Sc3Mn2FeO9 (P-1)

The starting structure is that of BiFeO3 (C2/m), with the Fe on one of its sites replaced by Mn, and Bi replaced by Sc.

Method
VASP relaxed the atoms and the lattice in PBE+U, with PBE PAW potentials (O, Sc_sv, Mn_pv, Fe_pv), a 520 eV cutoff, Gaussian smearing of 0.05 eV, U = 3.9 eV on Mn d, U = 5.3 eV on Fe d and 3×3×5 k-points along the computed cell's own vectors. r2SCAN was run once at that geometry, with no U, from the same starting spins. The spins are collinear and spin–orbit coupling is left out, so no moment has an orbital part. An atom's moment is the part within a sphere round it, so the atoms' moments needn't add up to the cell's. In a test, such moments on V to Ni lay typically 0.2 to 0.4 μB from measured ordered moments. In a test, a search of spin orders like the one below ended with antiparallel spins for three in four known antiferromagnets, and with parallel ones for seven in eight ferromagnets.

Computing times, on virtual CPUs of a shared Intel Xeon server
Method | k-points | Work | Runs | Total CPU time
PBE+U (VASP) | 3×3×5 | 1 cell of 30 atoms, relaxed | 16 | 20 h
r2SCAN (VASP) | 3×3×5 | 1 cell of 30 atoms, fixed geometry | 1 | 3.8 h
A total includes any relaxation, mostly from another method's geometry, and further runs for band edges, spin states, other properties or references, whose cells and meshes can differ.

A machine-learned potential finds that the relaxed structure, once disturbed, distorts and gains about 15 meV per atom or more. The atoms moved far, or the cell changed much in shape, as it relaxed. So its bonds may not be those of the starting structure. The PBE+U formation energy is against the pure elements, each relaxed by the same method but with no U on Mn or Fe. It includes the fitted corrections of Wang et al. (2021) that the Materials Project uses: −0.687 eV for each O, −1.668 eV for each Mn and −2.256 eV for each Fe. In a test on known compounds, such values lay typically 0.05 eV per atom from measured enthalpies, and over 0.18 in one case of ten. It doesn't show whether the crystal is stable against other compounds.

Results
Property | Method and value
Net spin moment of the 30-atom cell | PBE+U gives 16.00 μB, r2SCAN gives 16.00 μB
Formation energy | PBE+U gives −2.856 eV/atom
Volume | PBE+U gives 11.04 Å³ per atom

In PBE+U the state given has antiparallel spins that don't cancel, and a gap at the computed k-points. Its spins started with sizes of 5 μB on Mn and 5 μB on Fe. The crystal was first relaxed from a start with parallel spins, and two other patterns of signs were then tried at that geometry. The lower lay 22 meV per atom of Fe or Mn below the first state, so it was relaxed in its turn and is the one given. The first had parallel spins, with a net moment of 26.00 μB for this cell. An order that wasn't tried may lie lower. The relaxation kept the symmetry of the atoms and their starting spins. Any distortions of under 0.02 Å were then averaged out. The crystal started in the space group C2/m and ended in P-1. That change may belong to this one state at 0 K, and need not be seen in a sample.

Structure
The crystal is triclinic, P-1 (No. 2), with a = 5.409 Å, b = 7.957 Å, c = 8.808 Å, α = 65.0°, β = 75.5°, γ = 88.6°. These and the sites are of the conventional cell, and the computed one has 30 atoms.

Element | Site | Position | Spin moment in PBE+U (μB) | Spin moment in r2SCAN (μB)
O | 2i | 0.5211, 0.3414, 0.2797 | 0.01 | 0.05
O | 2i | 0.0357, 0.3492, 0.9714 | 0.01 | 0.04
O | 2i | 0.2343, 0.3394, 0.6377 | 0.06 | 0.10
O | 2i | 0.2620, 0.0028, 0.6238 | −0.08 | −0.07
O | 2i | 0.2904, 0.6717, 0.3105 | 0.06 | 0.10
O | 2i | 0.2609, 0.0144, 0.2967 | −0.05 | −0.06
O | 2i | 0.4841, 0.6564, 0.0081 | −0.04 | 0.00
O | 2i | 0.2481, 0.0056, 0.9295 | 0.01 | 0.04
O | 2i | 0.0277, 0.6955, 0.6032 | 0.01 | 0.02
Sc | 2i | 0.5612, 0.2229, 0.5255 | 0.01 | 0.01
Sc | 2i | 0.1939, 0.4255, 0.1409 | 0.02 | 0.02
Sc | 2i | 0.0623, 0.8964, 0.1885 | 0.02 | 0.02
Mn | 2i | 0.6331, 0.6528, 0.1805 | 3.87 | 3.75
Mn | 2i | 0.6331, 0.1652, 0.1767 | 3.81 | 3.66
Fe | 1g | 0, 1/2, 1/2 | 4.29 | 4.11
Fe | 1b | 0, 0, 1/2 | −4.24 | −4.03